Relaxed structures: Mg4ZnO5

One point defect at a time was put into Mg4ZnO5: Mg vacancy (site 1 of 2); Zn vacancy. The perfect cell has 40 atoms. Its lattice was held, and the atoms relaxed.

A neutral Mg vacancy (site 1 of 2) in Mg4ZnO5 (R-3m), 40-atom cell, spin-polarized, relaxed in r2SCAN (VASP):
{"group": "R3m", "cell": {"a": 5.958, "c": 36.463}, "sites": [["Mg", "3a", 0, 0, 0.1991], ["Mg", "3a", 0, 0, 0.5996], ["Mg", "3a", 0, 0, 0.8022], ["Mg", "9b", 0.0008, 0.5004, 0.1997], ["Mg", "9b", 0.0026, 0.5013, 0.4014], ["Mg", "9b", 0.1675, 0.3351, 0.9325], ["Mg", "9b", 0.1693, 0.3385, 0.1322], ["O", "3a", 0, 0, 0.1], ["O", "3a", 0, 0, 0.2993], ["O", "3a", 0, 0, 0.5], ["O", "3a", 0, 0, 0.701], ["O", "3a", 0, 0, 0.9], ["O", "9b", 0.0242, 0.5121, 0.6983], ["O", "9b", 0.1669, 0.3339, 0.2334], ["O", "9b", 0.1673, 0.3347, 0.834], ["O", "9b", 0.1675, 0.335, 0.6321], ["O", "9b", 0.1749, 0.3497, 0.435], ["Zn", "3a", 0, 0, 0.9977], ["Zn", "9b", 0.0047, 0.5024, 0.0016]]}

A neutral Mg vacancy (site 1 of 2) in Mg4ZnO5 (R-3m), 40-atom cell, spin-polarized, relaxed in PBEsol (VASP):
{"group": "R3m", "cell": {"a": 5.977, "c": 36.517}, "sites": [["Mg", "3a", 0, 0, 0.1992], ["Mg", "3a", 0, 0, 0.5998], ["Mg", "3a", 0, 0, 0.8021], ["Mg", "9b", 0.0008, 0.5004, 0.1998], ["Mg", "9b", 0.0022, 0.5011, 0.401], ["Mg", "9b", 0.1675, 0.3351, 0.9328], ["Mg", "9b", 0.1693, 0.3385, 0.1321], ["O", "3a", 0, 0, 0.0998], ["O", "3a", 0, 0, 0.2994], ["O", "3a", 0, 0, 0.4999], ["O", "3a", 0, 0, 0.7008], ["O", "3a", 0, 0, 0.9001], ["O", "9b", 0.0231, 0.5115, 0.6981], ["O", "9b", 0.1669, 0.3339, 0.2335], ["O", "9b", 0.1671, 0.3343, 0.6323], ["O", "9b", 0.1674, 0.3348, 0.8339], ["O", "9b", 0.1749, 0.3498, 0.4349], ["Zn", "3a", 0, 0, 0.998], ["Zn", "9b", 0.0061, 0.5031, 0.0018]]}
